Relaxed structures: Mg4Pd3Au

Films of Mg4Pd3Au with (11-20) faces were cut to different thicknesses. Each has the bulk's composition, and bare surfaces. Indices refer to the conventional cell of the ordered crystal (R-3m). On the cubic axes of the simpler crystal in which Pd and Au aren't told apart, (11-20) is of the type {110}. The in-plane lattice was held at the bulk's, and all atoms relaxed.

Mg4Pd3Au (R-3m), relaxed in r2SCAN+D3(BJ)-ATM:
{"group": "R-3m", "cell": {"a": 4.483, "c": 21.982}, "sites": [["Au", "3b", 0, 0, 0.5], ["Mg", "6c", 0, 0, 0.1233], ["Mg", "6c", 0, 0, 0.3735], ["Pd", "3a", 0, 0, 0], ["Pd", "6c", 0, 0, 0.2503]]}

The (11-20) surface of Mg4Pd3Au (R-3m), 4.5 Å film, relaxed in r2SCAN:
16
Lattice="7.8036 0.0003 0 -2.5965 7.3511 0 0 0 15.2421" pbc="T T F"
Mg 3.924 2.806 6.344
Mg 1.283 4.545 6.344
Mg 6.543 0.952 6.397
Mg -1.336 6.399 6.397
Au 3.902 0 6.618
Pd 1.338 1.823 6.719
Pd -1.298 3.676 6.714
Pd 3.869 5.528 6.719
Pd 0 0 8.529
Pd 5.167 1.853 8.523
Pd 0.04 5.499 8.523
Au 2.604 3.676 8.624
Mg -0.037 2.724 8.845
Mg 5.244 4.628 8.845
Mg 2.581 0.87 8.898
Mg 2.626 6.482 8.898

The (11-20) surface of Mg4Pd3Au (R-3m), 4.5 Å film, relaxed in PBEsol:
16
Lattice="7.773 -0.0001 0 -2.5867 7.3232 0 0 0 15.2421" pbc="T T F"
Mg 3.91 2.801 6.321
Mg 1.276 4.522 6.321
Mg 6.521 0.952 6.379
Mg -1.335 6.371 6.379
Au 3.887 0 6.64
Pd 1.344 1.81 6.741
Pd -1.293 3.662 6.731
Pd 3.843 5.513 6.741
Pd 0 0 8.511
Pd 5.136 1.852 8.501
Pd 0.05 5.472 8.501
Au 2.593 3.662 8.602
Mg 2.569 0.861 8.921
Mg -0.041 2.71 8.863
Mg 5.228 4.613 8.863
Mg 2.617 6.463 8.921

The (11-20) surface of Mg4Pd3Au (R-3m), 6.7 Å film, relaxed in r2SCAN:
24
Lattice="7.8036 0.0003 0 -2.5965 7.3511 0 0 0 17.4842" pbc="T T F"
Mg 3.924 2.781 6.405
Mg 1.283 4.57 6.405
Mg 6.537 0.933 6.456
Mg -1.33 6.419 6.456
Au 3.902 0 6.563
Pd 1.312 1.833 6.65
Pd -1.298 3.676 6.656
Pd 3.895 5.519 6.65
Pd 0 0 8.742
Mg 2.579 0.893 8.742
Pd 5.198 1.854 8.742
Mg -0.021 2.733 8.742
Au 2.604 3.676 8.742
Mg 5.228 4.618 8.742
Pd 0.009 5.497 8.742
Mg 2.628 6.459 8.742
Pd 1.312 1.833 10.834
Pd -1.298 3.676 10.828
Pd 3.895 5.519 10.834
Au 3.902 0 10.921
Mg 6.537 0.933 11.028
Mg -1.33 6.419 11.028
Mg 3.924 2.781 11.079
Mg 1.283 4.57 11.079

The (11-20) surface of Mg4Pd3Au (R-3m), 6.7 Å film, relaxed in PBEsol:
24
Lattice="7.773 -0.0001 0 -2.5867 7.3232 0 0 0 17.4842" pbc="T T F"
Mg 3.912 2.775 6.4
Mg 1.275 4.548 6.4
Mg 6.515 0.933 6.454
Mg -1.329 6.39 6.454
Au 3.887 0 6.565
Pd 1.318 1.821 6.661
Pd -1.293 3.662 6.668
Pd 3.869 5.502 6.661
Pd 0 0 8.742
Mg 2.576 0.883 8.742
Pd 5.176 1.853 8.742
Mg -0.018 2.72 8.742
Au 2.593 3.662 8.742
Mg 5.205 4.603 8.742
Pd 0.01 5.47 8.742
Mg 2.61 6.44 8.742
Pd 1.318 1.821 10.823
Pd -1.293 3.662 10.816
Pd 3.869 5.502 10.823
Au 3.887 0 10.919
Mg 6.515 0.933 11.03
Mg -1.329 6.39 11.03
Mg 3.912 2.775 11.084
Mg 1.275 4.548 11.084

The (11-20) surface of Mg4Pd3Au (R-3m), 9.0 Å film, relaxed in r2SCAN:
32
Lattice="7.8036 0.0003 0 -2.5965 7.3511 0 0 0 19.7263" pbc="T T F"
Mg 6.54 0.94 6.418
Mg 3.933 2.784 6.362
Mg 1.274 4.567 6.362
Mg -1.333 6.412 6.418
Au 3.902 0 6.565
Pd 1.316 1.833 6.676
Pd -1.298 3.676 6.697
Pd 3.891 5.518 6.676
Pd 0 0 8.694
Pd 5.202 1.855 8.706
Au 2.604 3.676 8.7
Pd 0.006 5.496 8.706
Mg 2.58 0.896 8.78
Mg -0.022 2.738 8.797
Mg 5.229 4.613 8.797
Mg 2.627 6.455 8.78
Mg 6.528 0.938 10.929
Mg 3.925 2.78 10.946
Mg 1.282 4.572 10.946
Mg -1.321 6.414 10.929
Au 3.902 0 11.026
Pd 1.304 1.821 11.021
Pd -1.298 3.676 11.033
Pd 3.903 5.531 11.021
Pd 0 0 13.029
Pd 5.19 1.843 13.051
Pd 0.017 5.509 13.051
Au 2.604 3.676 13.161
Mg -0.034 2.736 13.308
Mg 5.241 4.615 13.308
Mg 2.572 0.891 13.364
Mg 2.635 6.46 13.364

The (11-20) surface of Mg4Pd3Au (R-3m), 9.0 Å film, relaxed in PBEsol:
32
Lattice="7.773 -0.0001 0 -2.5867 7.3232 0 0 0 19.7263" pbc="T T F"
Mg 3.921 2.777 6.349
Mg 1.265 4.546 6.349
Mg 6.518 0.938 6.413
Mg -1.332 6.385 6.413
Au 3.887 0 6.588
Pd 1.32 1.823 6.697
Pd -1.293 3.662 6.717
Pd 3.867 5.5 6.697
Pd 0 0 8.687
Pd 5.178 1.851 8.692
Au 2.593 3.662 8.68
Pd 0.008 5.473 8.692
Mg 2.573 0.889 8.799
Mg -0.021 2.725 8.812
Mg 5.207 4.598 8.812
Mg 2.613 6.434 8.799
Mg 6.501 0.936 10.915
Mg 3.907 2.772 10.927
Mg 1.28 4.551 10.927
Mg -1.314 6.387 10.915
Au 3.887 0 11.047
Pd 1.301 1.811 11.035
Pd -1.293 3.662 11.039
Pd 3.885 5.512 11.035
Pd 0 0 13.009
Pd 5.16 1.838 13.029
Pd 0.026 5.485 13.029
Au 2.593 3.662 13.138
Mg -0.039 2.723 13.313
Mg 5.225 4.6 13.313
Mg 2.559 0.885 13.378
Mg 2.628 6.438 13.378

The (11-20) surface of Mg4Pd3Au (R-3m), 11.2 Å film, relaxed in r2SCAN:
40
Lattice="7.8036 0.0003 0 -2.5965 7.3511 0 0 0 21.9684" pbc="T T F"
Mg 6.541 0.941 6.441
Mg 3.934 2.787 6.376
Mg 1.273 4.565 6.376
Mg -1.334 6.41 6.441
Au 3.902 0 6.554
Pd 1.317 1.831 6.663
Pd -1.298 3.676 6.679
Pd 3.89 5.52 6.663
Pd 0 0 8.725
Pd 5.203 1.85 8.737
Au 2.604 3.676 8.712
Pd 0.005 5.502 8.737
Mg 2.577 0.895 8.756
Mg -0.025 2.738 8.77
Mg 5.232 4.614 8.77
Mg 2.63 6.456 8.756
Au 3.902 0 10.984
Mg 6.534 0.931 10.984
Pd 1.299 1.83 10.984
Mg 3.931 2.774 10.984
Pd -1.298 3.676 10.984
Mg 1.276 4.577 10.984
Pd 3.908 5.521 10.984
Mg -1.327 6.42 10.984
Pd 0 0 13.244
Mg 2.577 0.895 13.213
Pd 5.203 1.85 13.231
Mg -0.025 2.738 13.198
Mg 5.232 4.614 13.198
Pd 0.005 5.502 13.231
Mg 2.63 6.456 13.213
Au 2.604 3.676 13.256
Pd 1.317 1.831 15.305
Pd -1.298 3.676 15.289
Pd 3.89 5.52 15.305
Au 3.902 0 15.414
Mg 6.541 0.941 15.528
Mg -1.334 6.41 15.528
Mg 3.934 2.787 15.592
Mg 1.273 4.565 15.592

The (11-20) surface of Mg4Pd3Au (R-3m), 11.2 Å film, relaxed in PBEsol:
40
Lattice="7.773 -0.0001 0 -2.5867 7.3232 0 0 0 21.9684" pbc="T T F"
Mg 6.518 0.939 6.445
Mg 3.92 2.778 6.378
Mg 1.266 4.546 6.378
Mg -1.332 6.385 6.445
Au 3.887 0 6.573
Pd 1.317 1.823 6.683
Pd -1.293 3.662 6.701
Pd 3.869 5.5 6.683
Pd 0 0 8.729
Pd 5.18 1.845 8.739
Au 2.593 3.662 8.714
Pd 0.006 5.478 8.739
Mg 2.569 0.889 8.768
Mg -0.023 2.726 8.784
Mg 5.21 4.598 8.784
Mg 2.617 6.434 8.768
Au 3.887 0 10.984
Mg 6.509 0.929 10.984
Pd 1.299 1.821 10.984
Mg 3.916 2.764 10.984
Pd -1.293 3.662 10.984
Mg 1.271 4.559 10.984
Pd 3.887 5.502 10.984
Mg -1.322 6.395 10.984
Pd 0 0 13.239
Mg 2.569 0.889 13.201
Pd 5.18 1.845 13.229
Mg -0.023 2.726 13.184
Mg 5.21 4.598 13.184
Pd 0.006 5.478 13.229
Mg 2.617 6.434 13.201
Au 2.593 3.662 13.255
Pd 1.317 1.823 15.286
Pd -1.293 3.662 15.268
Pd 3.869 5.5 15.286
Au 3.887 0 15.395
Mg 6.518 0.939 15.523
Mg -1.332 6.385 15.523
Mg 3.92 2.778 15.59
Mg 1.266 4.546 15.59

The (11-20) surface of Mg4Pd3Au (R-3m), 11.2 Å film, relaxed in r2SCAN+D3(BJ)-ATM:
40
Lattice="7.7711 0 0 -2.586 7.3213 0 0 0 21.9684" pbc="T T F"
Mg 6.514 0.937 6.447
Mg 3.918 2.775 6.382
Mg 1.268 4.546 6.382
Mg -1.329 6.384 6.447
Au 3.886 0 6.567
Pd 1.312 1.823 6.675
Pd -1.293 3.661 6.691
Pd 3.873 5.498 6.675
Pd 0 0 8.734
Pd 5.179 1.842 8.745
Au 2.593 3.661 8.721
Pd 0.006 5.48 8.745
Mg 2.566 0.891 8.764
Mg -0.025 2.727 8.779
Mg 5.21 4.595 8.779
Mg 2.619 6.43 8.764
Au 3.886 0 10.984
Mg 6.506 0.928 10.984
Pd 1.295 1.823 10.984
Mg 3.914 2.763 10.984
Pd -1.293 3.661 10.984
Mg 1.271 4.559 10.984
Pd 3.89 5.499 10.984
Mg -1.321 6.394 10.984
Pd 0 0 13.234
Mg 2.566 0.891 13.204
Pd 5.179 1.842 13.223
Mg -0.025 2.727 13.19
Au 2.593 3.661 13.248
Mg 5.21 4.595 13.19
Pd 0.006 5.48 13.223
Mg 2.619 6.43 13.204
Pd 1.312 1.823 15.294
Pd -1.293 3.661 15.278
Pd 3.873 5.498 15.294
Au 3.886 0 15.402
Mg 6.514 0.937 15.521
Mg -1.329 6.384 15.521
Mg 3.918 2.775 15.587
Mg 1.268 4.546 15.587
